Relaxed structures: TaNb6In

One point defect at a time was put into TaNb6In: Ta vacancy; Nb-on-Ta antisite; N interstitial. The perfect cell has 32 atoms. Its lattice was held, and the atoms relaxed.

A neutral Ta vacancy in TaNb6In (Pm-3), 32-atom cell, relaxed in r2SCAN:
{"group": "Im-3", "cell": {"a": 10.58}, "sites": [["In", "8c", 0.25, 0.25, 0.25], ["Nb", "24g", 0, 0.1195, 0.2506], ["Nb", "24g", 0, 0.3768, 0.2515], ["Ta", "6b", 0, 0, 0.5]]}

A neutral Ta vacancy in TaNb6In (Pm-3), 32-atom cell, relaxed in PBEsol:
{"group": "Im-3", "cell": {"a": 10.488}, "sites": [["In", "8c", 0.25, 0.25, 0.25], ["Nb", "24g", 0, 0.1199, 0.2495], ["Nb", "24g", 0, 0.377, 0.2509], ["Ta", "6b", 0, 0, 0.5]]}

A neutral Nb-on-Ta antisite in TaNb6In (Pm-3), 32-atom cell, relaxed in r2SCAN:
{"group": "Im-3", "cell": {"a": 10.58}, "sites": [["In", "8c", 0.25, 0.25, 0.25], ["Nb", "2a", 0, 0, 0], ["Nb", "24g", 0, 0.1213, 0.2506], ["Nb", "24g", 0, 0.3783, 0.2501], ["Ta", "6b", 0, 0, 0.5]]}

A neutral Nb-on-Ta antisite in TaNb6In (Pm-3), 32-atom cell, relaxed in PBEsol:
{"group": "Im-3", "cell": {"a": 10.488}, "sites": [["In", "8c", 0.25, 0.25, 0.25], ["Nb", "2a", 0, 0, 0], ["Nb", "24g", 0, 0.1214, 0.2505], ["Nb", "24g", 0, 0.3783, 0.2501], ["Ta", "6b", 0, 0, 0.5]]}

A neutral N interstitial in TaNb6In (Pm-3), 32-atom cell, relaxed in r2SCAN:
33
Lattice="-5.2899 5.2899 -5.2899 5.2899 -5.2899 -5.2899 -5.2899 -5.2899 -5.2899" pbc="T T T"
Nb -3.994 -5.266 -13.219
In -7.922 -2.628 -13.187
Nb -5.272 -2.66 -11.827
Ta -0.066 -10.464 -10.58
N -1.126 -8.576 -10.58
Nb -2.509 -6.652 -10.58
Ta -5.201 -5.312 -10.58
Nb -2.571 -4.011 -10.58
Nb -2.617 -1.316 -10.58
Nb -8.002 -1.237 -10.58
Ta -5.401 -0.028 -10.58
Nb -5.272 -2.66 -9.333
Nb 0.033 -2.601 -9.297
Nb 0.119 -7.759 -9.189
Nb -1.269 -5.289 -7.954
In -7.922 -2.628 -7.972
In -2.589 -2.641 -7.954
Nb -3.994 -5.266 -7.94
Nb 1.309 -5.274 -7.924
Nb -6.559 0.001 -7.916
Nb -3.981 0.016 -7.946
Nb -1.253 -0.016 -7.857
In -7.879 2.648 -7.915
Nb -5.171 -2.469 -6.681
Nb 0.026 -2.64 -6.577
Nb -5.257 2.689 -6.572
Nb 2.371 -4.13 -5.29
Nb -2.674 -3.961 -5.29
Nb -2.597 -1.259 -5.29
Ta -5.22 0.089 -5.29
Nb -2.614 1.319 -5.29
Nb 0.026 -2.64 -4.003
Nb -1.253 -0.016 -2.723

A neutral N interstitial in TaNb6In (Pm-3), 32-atom cell, relaxed in PBEsol:
33
Lattice="-5.2441 5.2441 -5.2441 5.2441 -5.2441 -5.2441 -5.2441 -5.2441 -5.2441" pbc="T T T"
Nb -3.955 -5.22 -13.108
In -7.85 -2.605 -13.078
Nb -5.226 -2.642 -11.728
Ta -0.075 -10.365 -10.488
N -1.142 -8.466 -10.488
Nb -2.479 -6.602 -10.488
Ta -5.156 -5.27 -10.488
Nb -2.55 -3.984 -10.488
Nb -2.6 -1.321 -10.488
Nb -7.934 -1.234 -10.488
Ta -5.361 -0.036 -10.488
Nb -5.226 -2.642 -9.249
Nb 0.033 -2.57 -9.217
Nb 0.127 -7.701 -9.108
Nb -3.955 -5.22 -7.868
Nb -1.256 -5.241 -7.884
Nb 1.298 -5.226 -7.855
In -7.85 -2.605 -7.898
In -2.561 -2.617 -7.885
Nb -3.946 0.018 -7.878
Nb -6.5 0.004 -7.849
Nb -1.245 -0.01 -7.8
In -7.805 2.627 -7.847
Nb -5.117 -2.457 -6.624
Nb 0.028 -2.618 -6.522
Nb -5.211 2.674 -6.515
Nb 2.34 -4.107 -5.244
Nb -2.658 -3.925 -5.244
Nb -2.568 -1.246 -5.244
Ta -5.172 0.087 -5.244
Nb -2.588 1.31 -5.244
Nb 0.028 -2.618 -3.966
Nb -1.245 -0.01 -2.688
